Computed properties of CaNiSb2 (P4/nmm)

The starting structure is a calculated one from the Alexandria database (agm002141631).

Method
Our DFT code relaxed the cell in r2SCAN, with our DFT code's soft PAW datasets, plane waves to 500 eV, Gaussian smearing of 0.1 eV. That geometry also served for the hybrid HSE06 (our DFT code). A copy was also relaxed with PBEsol (our DFT code) and the machine-learned potential SevenNet-0.

Computing times, on virtual CPUs of a shared AMD EPYC server
Method | k-points | One run
r2SCAN (our DFT code) | 9×9×4 | 65 s on 1 CPU
r2SCAN (VASP) | 9×9×4 | not given
PBEsol (our DFT code) | 9×9×4 | 37 s on 1 CPU
mBEEF (VASP) | 9×9×4 | not given
r2SCAN+rVV10 (our DFT code) | 9×9×4 | 38 s on 1 CPU
HSE06 (our DFT code) | 9×9×4 | 81 s on 8 CPUs
HISS (our DFT code) | 9×9×4 | 2.1 min on 8 CPUs
SevenNet-0 | n/a | under 1 s on 1 CPU
PBEsol+DMFT (w2dynamics) | 8×8×4 | not given
One run is the wall time to compute the 8-atom cell from scratch, at fixed geometry with those k-points, plus any analysis of its bands, orbitals and charges, which differs between methods. DMFT's k-points and times are for primitive cells, which can have fewer atoms, and one run covers its bands and all the iterations of its loop.

The properties listed below are for a state with no moment on Ni. HSE06 tends to make a metal's bands too wide and its moments too large, so a GGA is often nearer to measurement. The density of states is a broadened average over interpolated bands, and can be 20% or more from the value at the Fermi level itself.

Structure
The crystal is tetragonal (P4/nmm). Its primitive cell in POSCAR format:
CaNiSb2
1.0
4.3416 0 0
0 4.3416 0
0 0 9.9387
Ca Ni Sb
2 2 4
Direct
0.5 0 0.2465
0 0.5 0.7535
0 0 0
0.5 0.5 0
0 0 0.5
0.5 0.5 0.5
0.5 0 0.8716
0 0.5 0.1284

Properties
Property | Method and value
Formation energy (eV/atom) | r2SCAN gives −0.608, PBEsol gives −0.582, SevenNet-0 gives −0.555
Volume per atom (Å³) | r2SCAN gives 23.42, PBEsol gives 22.38, SevenNet-0 gives 23.37
Density of states at E_F (states/eV per atom) | r2SCAN gives 0.50, HSE06 gives 0.40, PBEsol gives 0.50

It has no band gap in r2SCAN, and the states at the Fermi level are mainly Sb p and Ni d. It has none in HSE06 or HISS either. With 12×12×5 k-points in place of 9×9×4, r2SCAN gives a density of states at E_F of 0.54 states/eV per atom. Dynamical mean-field theory (PBEsol+DMFT in w2dynamics; U = 8.5 eV and J = 0.93 eV on Ni d; a static U of 2 eV on Sb p) describes the paramagnet at 600 K. Such results depend on U and J, and some true Mott insulators stay metals. The paramagnet is a Fermi liquid. It has a mass enhancement of 1.2 and no large unscreened d moment.

Stability
At 0 K, PBEsol finds it unstable, with imaginary vibration at the zone centre (down to 42i cm⁻¹).